Crystal record: SrCaMg4P2As2 (Cm)

SrCaMg4P2As2 was built from CaMg2PAs (P3m1) by replacing 50% of the Ca by Sr in an ordered pattern.

We optimised the atoms and lattice with plane-wave r2SCAN in our DFT code, keeping the symmetry. We then ran the hybrid HSE06 (VASP) on the result. For comparison we relaxed it with PBEsol (our DFT code).

Computing times, on virtual CPUs of a shared AMD EPYC server
Method | k-points | One run
r2SCAN (our DFT code) | 6×6×6 | 3.1 min on 1 CPU
PBEsol (our DFT code) | 6×6×6 | 1.7 min on 1 CPU
MS1 (VASP) | 6×6×6 | not given
SCAN (GPAW) | 6×6×6 | not given
HSE06 (VASP) | 3×3×3 | not given
DD-RSH-CAM (VASP) | 3×3×3 | not given
One run is the wall time to compute the 10-atom cell from scratch, at fixed geometry with those k-points, plus any analysis of its bands, orbitals and charges, which differs between methods. One run of DD-RSH-CAM (VASP) leaves out the run for its permittivity.

The formation energy's elemental references include orthorhombic P.

Monoclinic, Cm (No. 8), with a = 16.214 Å, b = 4.326 Å, c = 7.486 Å, β = 117.5°
Mg 2a (0.1801, 0, 0.514), 2a (0.6799, 0, 0.013), 2a (0.8104, 0, 0.477), 2a (0.3117, 0, 0.978)
P 2a (0.6280, 0, 0.298), 2a (0.1278, 0, 0.791)
Sr 2a (0.9996, 0, 0.999)
Ca 2a (0.4995, 0, 0.499)
As 2a (0.3689, 0, 0.698), 2a (0.8698, 0, 0.207)

Property | r2SCAN | HSE06 | PBEsol
Band gap (eV) | 1.76 | 2.04 | 1.26
Formation energy (eV/atom) | −1.143 | n/a | −0.957
Volume per atom (Å³) | 23.29 | n/a | 22.84
Mean static permittivity | 13.6 | n/a | 15.2
Bulk modulus (GPa) | n/a | n/a | 55
Harmonic-mean hole mass (m_e) | 0.34 | n/a | 0.32

In r2SCAN the gap is indirect; the valence edge is mainly As p and P p. r2SCAN+D4 in our DFT code has no result, as its dispersion term jumps near this geometry.

At 0 K, r2SCAN finds no imaginary vibration at the zone centre. Its r2SCAN energy of mixing from CaMg2PAs and SrMg2PAs in the P3m1 structure is +6 meV/atom.